Relaxed structures: BeZn3Te4

Shear strain was applied to BeZn3Te4 between [1-100] and [0001]. The strain is the decrease of the right angle between them, in hundredths of a radian. Indices refer to the conventional cell of the ordered crystal (R3m). On the cubic axes of the simpler crystal in which Zn and Be aren't told apart, [0001] is of the type <111> and [1-100] is of the type <211>. Only the atoms relaxed in the strained cells.

BeZn3Te4 (R3m), relaxed in r2SCAN:
{"group": "R3m", "cell": {"a": 4.246, "c": 41.662}, "sites": [["Be", "3a", 0, 0, 0.8748], ["Te", "3a", 0, 0, 0.0639], ["Te", "3a", 0, 0, 0.3116], ["Te", "3a", 0, 0, 0.5591], ["Te", "3a", 0, 0, 0.8161], ["Zn", "3a", 0, 0, 0.1271], ["Zn", "3a", 0, 0, 0.3749], ["Zn", "3a", 0, 0, 0.6225]]}

BeZn3Te4 (R3m), +2.25% shear strain between [1-100] and [0001], relaxed in r2SCAN:
{"group": "Cm", "cell": {"a": 7.355, "b": 4.246, "c": 14.049, "beta": 98.76}, "sites": [["Be", "2a", 0.3737, 0.5, 0.6244], ["Te", "2a", 0.0573, 0.5, 0.6773], ["Te", "2a", 0.0633, 0, 0.1916], ["Te", "2a", 0.3099, 0, 0.9349], ["Te", "2a", 0.3169, 0.5, 0.4483], ["Zn", "2a", 0.1227, 0.5, 0.8676], ["Zn", "2a", 0.1299, 0, 0.3813], ["Zn", "2a", 0.3762, 0, 0.1247]]}

BeZn3Te4 (R3m), +2.25% shear strain between [1-100] and [0001], relaxed in PBEsol:
{"group": "Cm", "cell": {"a": 7.293, "b": 4.211, "c": 13.934, "beta": 98.76}, "sites": [["Be", "2a", 0.3741, 0.5, 0.6249], ["Te", "2a", 0.057, 0.5, 0.6766], ["Te", "2a", 0.0633, 0, 0.1918], ["Te", "2a", 0.3097, 0, 0.9347], ["Te", "2a", 0.3171, 0.5, 0.4488], ["Zn", "2a", 0.1225, 0.5, 0.8672], ["Zn", "2a", 0.13, 0, 0.3815], ["Zn", "2a", 0.3763, 0, 0.1245]]}

BeZn3Te4 (R3m), +4.5% shear strain between [1-100] and [0001], relaxed in r2SCAN:
{"group": "Cm", "cell": {"a": 7.356, "b": 4.246, "c": 13.997, "beta": 97.5}, "sites": [["Be", "2a", 0.3727, 0.5, 0.6244], ["Te", "2a", 0.0555, 0.5, 0.6773], ["Te", "2a", 0.0627, 0, 0.1917], ["Te", "2a", 0.3083, 0, 0.9349], ["Te", "2a", 0.3177, 0.5, 0.4483], ["Zn", "2a", 0.1229, 0.5, 0.8676], ["Zn", "2a", 0.1326, 0, 0.3812], ["Zn", "2a", 0.3775, 0, 0.1246]]}

BeZn3Te4 (R3m), +4.5% shear strain between [1-100] and [0001], relaxed in PBEsol:
{"group": "Cm", "cell": {"a": 7.295, "b": 4.211, "c": 13.883, "beta": 97.5}, "sites": [["Be", "2a", 0.3731, 0.5, 0.6249], ["Te", "2a", 0.0551, 0.5, 0.6767], ["Te", "2a", 0.0627, 0, 0.1918], ["Te", "2a", 0.308, 0, 0.9347], ["Te", "2a", 0.3179, 0.5, 0.4488], ["Zn", "2a", 0.1228, 0.5, 0.8672], ["Zn", "2a", 0.1328, 0, 0.3814], ["Zn", "2a", 0.3777, 0, 0.1245]]}

BeZn3Te4 (R3m), +6.75% shear strain between [1-100] and [0001], relaxed in r2SCAN:
{"group": "Cm", "cell": {"a": 7.358, "b": 4.246, "c": 13.947, "beta": 96.24}, "sites": [["Be", "2a", 0.3716, 0.5, 0.6244], ["Te", "2a", 0.0536, 0.5, 0.6773], ["Te", "2a", 0.0621, 0, 0.1917], ["Te", "2a", 0.3066, 0, 0.935], ["Te", "2a", 0.3186, 0.5, 0.4482], ["Zn", "2a", 0.1232, 0.5, 0.8676], ["Zn", "2a", 0.1354, 0, 0.3812], ["Zn", "2a", 0.3789, 0, 0.1246]]}

BeZn3Te4 (R3m), +6.75% shear strain between [1-100] and [0001], relaxed in PBEsol:
{"group": "Cm", "cell": {"a": 7.297, "b": 4.211, "c": 13.833, "beta": 96.24}, "sites": [["Be", "2a", 0.3721, 0.5, 0.625], ["Te", "2a", 0.053, 0.5, 0.6767], ["Te", "2a", 0.062, 0, 0.1919], ["Te", "2a", 0.3062, 0, 0.9348], ["Te", "2a", 0.3188, 0.5, 0.4487], ["Zn", "2a", 0.1231, 0.5, 0.8671], ["Zn", "2a", 0.1359, 0, 0.3813], ["Zn", "2a", 0.3789, 0, 0.1245]]}
